Ba3SrMn2O6 (C2)

Ba3SrMn2O6 was derived from Ba2CuO3 (Immm) by replacing 25% of the Ba by Sr in an ordered pattern, then replacing Cu by Mn.

Structure relaxed by r2SCAN in the program VASP. Relaxed separately: PBEsol (VASP) and the machine-learned potential MACE-MPA-0.

Computing times, on virtual CPUs of a shared Intel Xeon server
Method | k-points | One run
r2SCAN (VASP) | 6×6×6 | 8.8 min on 16 CPUs
PBEsol (VASP) | 6×6×6 | 3.2 min on 12 CPUs
HSE06 (VASP) | 4×4×4 | 85 min on 16 CPUs
MACE-MPA-0 | n/a | under 1 s on 1 CPU
One run is the wall time to compute the 12-atom cell from scratch, at fixed geometry with those k-points, plus any analysis of its bands, orbitals and charges, which differs between methods.

r2SCAN tends to overstate a metal's moments. The formation energy's elemental references include antiferromagnetic fcc Mn. The density of states is a broadened average over interpolated bands, and can be 20% or more from the value at the Fermi level itself. Bulk Ba3SrMn2O6 was computed with parallel spins. At its relaxed geometry under PBEsol, one antiparallel start ends within 15 meV per magnetic atom, so the true order is left open.

The crystal is monoclinic (C2). Its primitive cell in extended XYZ format, in Å:
12
Lattice="3.8167 3.9935 0 -3.8156 3.9926 0 -1.9084 -1.9967 6.557" pbc="T T T"
O -1.977 -0.001 6.521
O -1.839 3.994 6.521
O 0.001 3.993 2
O 0 0 1.91
O 1.908 1.997 4.596
O -1.908 1.996 4.632
Mn 1.908 1.997 6.535
Mn 0.001 3.993 0.01
Sr 0.001 3.993 4.689
Ba 0 0 4.625
Ba 1.908 1.997 1.918
Ba -1.908 1.996 1.944

Property | Method and value
Formation energy (eV/atom) | r2SCAN gives −2.603, PBEsol gives −2.365
Spin moment per atom (μB) | r2SCAN gives 0.58, PBEsol gives 0.55
Volume per atom (Å³) | r2SCAN gives 16.65, PBEsol gives 16.09, MACE-MPA-0 gives 17.70
Density of states within 0.4 eV of E_F (states/eV per atom) | r2SCAN gives 0.11, PBEsol gives 0.17

It has no band gap in r2SCAN, and the states at the Fermi level are mainly Mn d. PBEsol+DMFT in the program w2dynamics has no result, as its Monte Carlo chains stayed in different states.

At 0 K, MACE-MPA-0 finds it unstable, with imaginary vibration at the zone centre (down to 33i cm⁻¹).